Orthorhombic Zr3Pd3Al2Ga from first principles

Zr3Pd3Al2Ga was built from ZrPtGa (P-62m) by replacing 66.7% of the Ga by Al in an ordered pattern, then replacing Pt by Pd, then rearranging the Al and Ga atoms into a pattern of space group Ama2.

Method
The geometry is from r2SCAN (VASP, 450 eV cutoff) under symmetry constraints. Values from the machine-learned potential SevenNet-l3i5 follow a separate relaxation.

Computing times, on virtual CPUs of a shared Intel Xeon server
Method | k-points | One run
r2SCAN (VASP) | 5×5×5 | not given
SCAN (GPAW) | 5×5×5 | 49 min on 8 CPUs
OFR2 (VASP) | 5×5×5 | not given
HSE06 (VASP) | 3×3×3 | not given
SevenNet-l3i5 | n/a | 1 s on 1 CPU
One run is the wall time to compute the 18-atom cell from scratch, at fixed geometry with those k-points, plus any analysis of its bands, orbitals and charges, which differs between methods.

Optical values are for the mean permittivity over polarisations, from direct transitions, broadened by 0.1 eV or more, and lack excitons, local fields and phonons. They have a k-mesh of their own (8×8×8), which can leave them a few per cent off. Free electrons have Gaussian fillings of 0.2 eV here, and an assumed damping of 0.1 eV. In tests on known metals, the reflectance of orange or red light was typically 5 points off, but up to 30 in coloured ones such as copper and gold. In tests on known crystals, the index and extinction at 193 nm were typically 0.1 off, and at times 0.6.

Properties
Property | r2SCAN | SevenNet-l3i5
Formation energy (eV/atom) | −0.807 | −0.778
Volume per atom (Å³) | 17.61 | 17.99
Reflectance at 589 nm (%) | 58.1 | n/a
Refractive index at 589 nm | 3.74 | n/a
Extinction coefficient at 193 nm | 2.01 | n/a

It has no band gap in r2SCAN.

Stability
At 0 K, SevenNet-l3i5 finds it unstable, with imaginary vibration at the zone centre (down to 56i cm⁻¹). In r2SCAN another ordering, of space group Amm2, lies 3 meV/atom lower.

Structure
The crystal is orthorhombic (Ama2). Its primitive cell in extended XYZ format, in Å:
18
Lattice="0 0 7.103 7.1613 0.0262 0 -3.6035 6.2184 0" pbc="T T T"
Al 1.75 6.226 1.776
Al 1.75 6.193 5.327
Al 0.926 1.587 1.776
Al 4.495 4.607 5.327
Ga 0.969 1.631 5.327
Ga -2.622 4.538 1.776
Zr -0.702 6.201 0
Zr -0.702 6.201 3.551
Zr 2.161 3.701 0.001
Zr 2.161 3.701 3.551
Zr -1.416 2.477 7.102
Zr -1.416 2.477 3.552
Pd -3.57 6.19 0
Pd -3.57 6.19 3.551
Pd 0.05 4.131 1.776
Pd -0.006 4.155 5.327
Pd 3.583 2.033 1.776
Pd 3.638 2.057 5.327